Crystal record: Ti3Ta2NbMo3Al3 (Cmm2)

This crystal was built from TiNbMoAl (P4mm) by replacing 66.7% of the Nb by Ta in an ordered pattern.

How was it computed?
Our DFT code relaxed the cell in r2SCAN, with our DFT code's soft PAW datasets, plane waves to 500 eV, Gaussian smearing of 0.1 eV. That geometry also served for TPSS (VASP). A copy was also relaxed with PBEsol (our DFT code) and the machine-learned potential PET-OMAD-S.

Computing times, on virtual CPUs of a shared AMD EPYC server
Method | k-points | One run
r2SCAN (our DFT code) | 7×5×7 | 2.2 min on 1 CPU
PBEsol (our DFT code) | 7×5×7 | 1.9 min on 1 CPU
TPSS (VASP) | 7×5×7 | not given
PET-OMAD-S | n/a | under 1 s on 1 CPU
One run is the wall time to compute the 12-atom cell from scratch, at fixed geometry with those k-points, plus any analysis of its bands, orbitals and charges, which differs between methods.

The density of states is a broadened average over interpolated bands, and can be 20% or more from the value at the Fermi level itself.

Where are the atoms?
data_Ti3Ta2NbMo3Al3
_symmetry_space_group_name_H-M 'Cmm2'
_symmetry_Int_Tables_number 35
_cell_length_a 4.626
_cell_length_b 13.879
_cell_length_c 6.123
_cell_angle_alpha 90
_cell_angle_beta 90
_cell_angle_gamma 90
loop_
_atom_site_label
_atom_site_fract_x
_atom_site_fract_y
_atom_site_fract_z
Al1 0 0.1666 0.7419
Al2 0 0.5 0.7408
Ti1 0 0.3336 0.9999
Ti2 0 0 0
Ta1 0 0.3325 0.4758
Nb1 0 0 0.477
Mo1 0 0.1666 0.2355
Mo2 0 0.5 0.2354

What does the calculation predict?
Property | r2SCAN | PBEsol | PET-OMAD-S | TPSS
Formation energy (eV/atom) | −0.314 | −0.280 | −0.283 | n/a
Volume per atom (Å³) | 16.38 | 16.05 | 16.06 | n/a
Bulk modulus (GPa) | n/a | 168 | 157 | n/a
Density of states within 0.4 eV of E_F (states/eV per atom) | 0.52 | 0.56 | n/a | 0.57
Shear modulus (GPa) | n/a | 79 | 72 | n/a
Debye temperature from elasticity (K) | n/a | 405 | 387 | n/a

It has no band gap in r2SCAN, and the states at the Fermi level are mainly Ti d, Ta d and Mo d.

What is known of its stability?
At 0 K, r2SCAN finds no imaginary vibration at the zone centre.